Relaxed structures: SrAg5Se4

Films of SrAg5Se4 with (100) faces were cut to different thicknesses. Each has the bulk's composition, and bare surfaces. Indices refer to the conventional cell of the ordered crystal (Immm). The in-plane lattice was held at the bulk's, and all atoms relaxed.

The (100) surface of SrAg5Se4 (Immm), 4.2 Å film, relaxed in r2SCAN:
20
Lattice="14.4829 0 0 0 7.8642 0 0 0 15.1092" pbc="T T F"
Se 0 2.317 5.914
Se 0 5.548 5.914
Se 4.191 0 6.521
Se 10.292 0 6.521
Ag 0 0 6.701
Sr 7.241 0 6.685
Ag 2.364 1.857 6.925
Ag 12.119 1.857 6.925
Ag 2.364 6.008 6.925
Ag 12.119 6.008 6.925
Ag 4.878 2.076 8.184
Ag 9.605 2.076 8.184
Ag 4.878 5.789 8.184
Ag 9.605 5.789 8.184
Sr 0 3.932 8.424
Ag 7.241 3.932 8.408
Se 3.05 3.932 8.588
Se 11.433 3.932 8.588
Se 7.241 1.616 9.196
Se 7.241 6.249 9.196

The (100) surface of SrAg5Se4 (Immm), 4.2 Å film, relaxed in PBEsol:
20
Lattice="14.1241 0 0 0 7.7307 0 0 0 15.1092" pbc="T T F"
Se 0 2.31 5.877
Se 0 5.42 5.877
Se 4.061 0 6.501
Se 10.063 0 6.501
Ag 0 0 6.662
Sr 7.062 0 6.698
Ag 2.292 1.856 6.946
Ag 11.833 1.856 6.946
Ag 2.292 5.875 6.946
Ag 11.833 5.875 6.946
Ag 4.77 2.01 8.164
Ag 9.354 2.01 8.164
Ag 4.77 5.721 8.164
Ag 9.354 5.721 8.164
Sr 0 3.865 8.411
Ag 7.062 3.865 8.447
Se 3.001 3.865 8.608
Se 11.123 3.865 8.608
Se 7.062 1.555 9.232
Se 7.062 6.176 9.232

The (100) surface of SrAg5Se4 (Immm), 6.3 Å film, relaxed in r2SCAN:
30
Lattice="14.4829 0 0 0 7.8642 0 0 0 17.2184" pbc="T T F"
Se 4.211 0 6.22
Se 10.272 0 6.22
Sr 7.241 0 6.336
Se 0 1.572 6.563
Se 0 6.292 6.563
Ag 2.496 1.863 6.983
Ag 11.986 1.863 6.983
Ag 2.496 6.001 6.983
Ag 11.986 6.001 6.983
Ag 7.241 3.932 7.133
Ag 0 0 8.609
Ag 4.669 1.401 8.609
Ag 9.814 1.401 8.609
Se 7.241 1.879 8.609
Sr 0 3.932 8.609
Se 3.259 3.932 8.609
Se 11.224 3.932 8.609
Se 7.241 5.985 8.609
Ag 4.669 6.463 8.609
Ag 9.814 6.463 8.609
Ag 7.241 3.932 10.085
Ag 2.496 1.863 10.235
Ag 11.986 1.863 10.235
Ag 2.496 6.001 10.235
Ag 11.986 6.001 10.235
Se 0 1.572 10.655
Se 0 6.292 10.655
Sr 7.241 0 10.882
Se 4.211 0 10.999
Se 10.272 0 10.999

The (100) surface of SrAg5Se4 (Immm), 6.3 Å film, relaxed in PBEsol:
30
Lattice="14.1241 0 0 0 7.7307 0 0 0 17.2184" pbc="T T F"
Se 4.052 0 6.268
Se 10.072 0 6.268
Sr 7.062 0 6.39
Se 0 1.506 6.515
Se 0 6.225 6.515
Ag 2.417 1.882 7.03
Ag 11.708 1.882 7.03
Ag 7.062 3.865 7.047
Ag 2.417 5.848 7.03
Ag 11.708 5.848 7.03
Ag 0 0 8.609
Ag 4.578 1.369 8.609
Ag 9.546 1.369 8.609
Se 7.062 1.909 8.609
Sr 0 3.865 8.609
Se 3.227 3.865 8.609
Se 10.897 3.865 8.609
Se 7.062 5.821 8.609
Ag 4.578 6.362 8.609
Ag 9.546 6.362 8.609
Ag 2.417 1.882 10.189
Ag 11.708 1.882 10.189
Ag 7.062 3.865 10.171
Ag 2.417 5.848 10.189
Ag 11.708 5.848 10.189
Se 0 1.506 10.703
Se 0 6.225 10.703
Sr 7.062 0 10.829
Se 4.052 0 10.95
Se 10.072 0 10.95

The (100) surface of SrAg5Se4 (Immm), 8.4 Å film, relaxed in r2SCAN:
40
Lattice="14.4829 0 0 0 7.8642 0 0 0 19.3276" pbc="T T F"
Se 0 1.274 6.006
Se 0 6.59 6.006
Se 4.258 0 6.408
Se 10.225 0 6.408
Sr 7.241 0 6.789
Ag 2.355 1.704 7.008
Ag 12.128 1.704 7.008
Ag 2.355 6.16 7.008
Ag 12.128 6.16 7.008
Ag 7.241 3.932 7.394
Sr 0 3.932 8.103
Se 3.216 3.932 8.21
Se 11.267 3.932 8.21
Ag 0 0 8.449
Ag 4.603 1.437 8.765
Ag 9.88 1.437 8.765
Ag 4.603 6.428 8.765
Ag 9.88 6.428 8.765
Se 7.241 1.985 8.979
Se 7.241 5.879 8.979
Se 0 1.947 10.349
Se 0 5.917 10.349
Ag 2.638 2.495 10.563
Ag 11.845 2.495 10.563
Ag 2.638 5.369 10.563
Ag 11.845 5.369 10.563
Ag 7.241 3.932 10.878
Se 4.025 0 11.118
Se 10.458 0 11.118
Sr 7.241 0 11.225
Ag 0 0 11.934
Ag 4.887 2.228 12.32
Ag 9.596 2.228 12.32
Ag 4.887 5.636 12.32
Ag 9.596 5.636 12.32
Sr 0 3.932 12.539
Se 2.983 3.932 12.92
Se 11.5 3.932 12.92
Se 7.241 2.658 13.322
Se 7.241 5.206 13.322

The (100) surface of SrAg5Se4 (Immm), 8.4 Å film, relaxed in PBEsol:
40
Lattice="14.1241 0 0 0 7.7307 0 0 0 19.3276" pbc="T T F"
Se 0 1.319 6.036
Se 0 6.412 6.036
Se 4.13 0 6.499
Se 9.994 0 6.499
Sr 7.062 0 6.902
Ag 2.274 1.695 7.111
Ag 11.85 1.695 7.111
Ag 2.274 6.036 7.111
Ag 11.85 6.036 7.111
Ag 7.062 3.865 7.355
Sr 0 3.865 8.103
Se 3.265 3.865 8.214
Se 10.86 3.865 8.214
Ag 0 0 8.355
Ag 4.518 1.395 8.832
Ag 9.606 1.395 8.832
Ag 4.518 6.335 8.832
Ag 9.606 6.335 8.832
Se 7.062 2.021 9.036
Se 7.062 5.709 9.036
Se 0 1.844 10.291
Se 0 5.887 10.291
Ag 2.544 2.47 10.495
Ag 11.58 2.47 10.495
Ag 2.544 5.261 10.495
Ag 11.58 5.261 10.495
Ag 7.062 3.865 10.972
Se 3.798 0 11.113
Se 10.327 0 11.113
Sr 7.062 0 11.225
Ag 0 0 11.973
Ag 4.788 2.17 12.216
Ag 9.336 2.17 12.216
Ag 4.788 5.56 12.216
Ag 9.336 5.56 12.216
Sr 0 3.865 12.425
Se 2.932 3.865 12.829
Se 11.192 3.865 12.829
Se 7.062 2.547 13.292
Se 7.062 5.184 13.292
